ZrTi2NbN4 (P2/m)

This crystal was built from ZrTi2VN4 (P2/m; itself made from TiN by substitution) by replacing V by Nb.

How was it computed?
Structure relaxed by PBEsol in the program Quantum ESPRESSO. Relaxed separately: the machine-learned potential PET-OMat-S.

Computing times, on virtual CPUs of a shared server
Method | k-points | One run
PBEsol (Quantum ESPRESSO) | 7×12×7 | 2.5 min on 8 CPUs
TPSS (VASP) | 7×12×7 | not given
PET-OMat-S | n/a | under 1 s on 1 CPU
One run is the wall time to compute the 8-atom cell from scratch, at fixed geometry with those k-points, plus any analysis of its bands, orbitals and charges, which differs between methods.

The density of states is a broadened average over interpolated bands, and can be 20% or more from the value at the Fermi level itself.

What does the calculation predict?
Property | PBEsol | PET-OMat-S
Formation energy (eV/atom) | −1.754 | −1.560
Volume per atom (Å³) | 10.21 | 10.59
Bulk modulus (GPa) | n/a | 262
Density of states at E_F (states/eV per atom) | 0.41 | n/a

It has no band gap in PBEsol, and the states at the Fermi level are mainly Ti d and Nb d.

What is known of its stability?
At 0 K, PET-OMat-S finds it unstable, with imaginary vibration in a supercell of 64 atoms (down to 117i cm⁻¹).

Where are the atoms?
The crystal is monoclinic (P2/m). Its primitive cell in POSCAR format:
ZrTi2NbN4
1.0
5.3378 0 0.0168
0 3.0587 0
-1.7636 0 4.9969
N Ti Nb Zr
4 2 1 1
Direct
0.7677 0 0.2584
0.2323 0 0.7416
0.2341 0.5 0.2476
0.7659 0.5 0.7524
0 0 0
0 0.5 0.5
0.5 0 0.5
0.5 0.5 0